Computed properties of Ba4Ca8Al3Pb (Cm)

This crystal was modelled from BaCa2Sn (Cmcm) by replacing Sn by Al, then replacing 25% of the Al by Pb in an ordered pattern.

r2SCAN: meta-GGA DFT, gave the structure
HSE06: hybrid DFT, at the r2SCAN geometry
PBEsol: plane-wave DFT, relaxed for itself
PET-OMat-S: machine-learned potential, relaxed for itself

Computing times, on virtual CPUs of a shared AMD EPYC server
Method | k-points | One run
r2SCAN | 5×5×5 | 2.9 min on 2 CPUs
PBEsol | 5×5×5 | 2.3 min on 2 CPUs
r2SCAN+rVV10 | 5×5×5 | 2.1 min on 2 CPUs
HSE06 | 5×5×5 | 96 s on 16 CPUs
PET-OMat-S | n/a | under 1 s on 1 CPU
One run is the wall time to compute the 16-atom cell from scratch, at fixed geometry with those k-points, plus any analysis of its bands, orbitals and charges, which differs between methods.

HSE06 tends to make a metal's bands too wide and its moments too large, so a GGA is often nearer to measurement. The density of states is a broadened average over interpolated bands, and can be 20% or more from the value at the Fermi level itself.

The crystal is monoclinic, Cm (No. 8), with a = 10.684 Å, b = 18.108 Å, c = 7.180 Å, β = 111.8°. Its sites are Ca 4b (0.4572, 0.0993, 0.317), 4b (0.4509, 0.4006, 0.317), 4b (0.2950, 0.3499, 0.682), 4b (0.2973, 0.1532, 0.687); Pb 2a (0.2312, 0, 0.428); Al 2a (0.7328, 0, 0.429), 4b (0.0179, 0.2497, 0.571); Ba 2a (0.5948, 0, 0.886), 2a (0.0971, 0, 0.879), 4b (0.1538, 0.2497, 0.116).

Property | Method and value
Formation energy (eV/atom) | r2SCAN gives −0.221, PBEsol gives −0.170, PET-OMat-S gives −0.165
Volume per atom (Å³) | r2SCAN gives 40.31, PBEsol gives 38.30, PET-OMat-S gives 39.89
Bulk modulus (GPa) | PET-OMat-S gives 20
Density of states within 0.4 eV of E_F (states/eV per atom) | r2SCAN gives 0.80, HSE06 gives 0.65, PBEsol gives 0.95

It has no band gap in r2SCAN. It has none in HSE06 either.

At 0 K, PET-OMat-S finds no imaginary vibration in a supercell of 32 atoms.